Relaxed structures: TaSiC2

In TaSiC2, every Ta atom was replaced by Sn or Hf. Each began in the structure of TaSiC2, and the atoms and the lattice relaxed within its symmetry.

SnSiC2 (Pmm2), unstable to distortion according to a learned potential, relaxed in PBEsol (GPAW):
{"group": "Pmm2", "cell": {"a": 2.617, "b": 3.029, "c": 7.292}, "sites": [["C", "1a", 0, 0, 0.0941], ["C", "1c", 0.5, 0, 0.1911], ["Si", "1d", 0.5, 0.5, 0.3735], ["Sn", "1b", 0, 0.5, 0.8413]]}
